Relaxed structures: ScInAl2As4

In ScInAl2As4, every In atom was replaced by Ga or Y. Each began in the structure of ScInAl2As4, and the atoms and the lattice relaxed within its symmetry.

ScInAl2As4 (I4/mmm), unstable to distortion according to a learned potential, relaxed in r2SCAN (VASP):
{"group": "I4/mmm", "cell": {"a": 5.457, "c": 10.936}, "sites": [["Al", "4d", 0, 0.5, 0.25], ["As", "4c", 0, 0.5, 0], ["As", "4e", 0, 0, 0.2497], ["In", "2b", 0, 0, 0.5], ["Sc", "2a", 0, 0, 0]]}

ScInAl2As4 (I4/mmm), unstable to distortion according to a learned potential, relaxed in PBEsol (VASP):
{"group": "I4/mmm", "cell": {"a": 5.426, "c": 10.905}, "sites": [["Al", "4d", 0, 0.5, 0.25], ["As", "4c", 0, 0.5, 0], ["As", "4e", 0, 0, 0.2488], ["In", "2b", 0, 0, 0.5], ["Sc", "2a", 0, 0, 0]]}

ScGaAl2As4 (I4/mmm), relaxed in r2SCAN (VASP):
{"group": "I4/mmm", "cell": {"a": 5.38, "c": 10.631}, "sites": [["Al", "4d", 0, 0.5, 0.25], ["As", "4c", 0, 0.5, 0], ["As", "4e", 0, 0, 0.2591], ["Ga", "2b", 0, 0, 0.5], ["Sc", "2a", 0, 0, 0]]}

ScYAl2As4 (I4/mmm), unstable to distortion according to a learned potential, relaxed in PBEsol (VASP):
{"group": "I4/mmm", "cell": {"a": 5.446, "c": 11.081}, "sites": [["Al", "4d", 0, 0.5, 0.25], ["As", "4c", 0, 0.5, 0], ["As", "4e", 0, 0, 0.2431], ["Sc", "2a", 0, 0, 0], ["Y", "2b", 0, 0, 0.5]]}

ScGaAl2As4 (I4/mmm), held on the lattice of ScInAl2As4, relaxed in r2SCAN (VASP):
{"group": "I4/mmm", "cell": {"a": 5.457, "c": 10.936}, "sites": [["Al", "4d", 0, 0.5, 0.25], ["As", "4c", 0, 0.5, 0], ["As", "4e", 0, 0, 0.2581], ["Ga", "2b", 0, 0, 0.5], ["Sc", "2a", 0, 0, 0]]}

ScGaAl2As4 (I4/mmm), held on the lattice of ScInAl2As4, relaxed in PBEsol (VASP):
{"group": "I4/mmm", "cell": {"a": 5.426, "c": 10.905}, "sites": [["Al", "4d", 0, 0.5, 0.25], ["As", "4c", 0, 0.5, 0], ["As", "4e", 0, 0, 0.2569], ["Ga", "2b", 0, 0, 0.5], ["Sc", "2a", 0, 0, 0]]}
